Relaxed structures: Au3AgIn

Films of Au3AgIn with (11-20) faces were cut to different thicknesses. Each has the bulk's composition, and bare surfaces. The in-plane lattice was held at the bulk's, and all atoms relaxed.

The (11-20) surface of Au3AgIn (P3m1), 4.6 Å film, relaxed in PBE (GPAW):
10
Lattice="5.7353 0 0 0 7.9903 0 0 0 15.2995" pbc="T T F"
Au 4.955 6.702 6.241
Au 5.353 1.478 6.47
In 2.108 6.51 6.48
Au 0.979 3.936 6.645
Ag 3.811 4.013 6.715
Ag 3.811 0.018 8.585
Au 0.979 7.931 8.654
In 2.108 2.515 8.819
Au 5.353 5.473 8.83
Au 4.955 2.707 9.058

The (11-20) surface of Au3AgIn (P3m1), 6.9 Å film, relaxed in PBE (GPAW):
15
Lattice="5.7353 0 0 0 7.9903 0 0 0 17.599" pbc="T T F"
In 1.923 6.603 6.345
Au 4.755 6.725 6.267
Au 0.186 1.226 6.584
Au 0.811 3.973 6.677
Ag 3.615 4.198 6.741
Ag 4.005 0.019 8.799
In 2.107 2.486 8.799
Au 4.845 2.693 8.799
Au 5.36 5.493 8.799
Au 1.248 7.778 8.799
Au 0.811 3.973 10.922
Ag 3.615 4.198 10.858
Au 0.186 1.226 11.015
In 1.923 6.603 11.254
Au 4.755 6.725 11.332
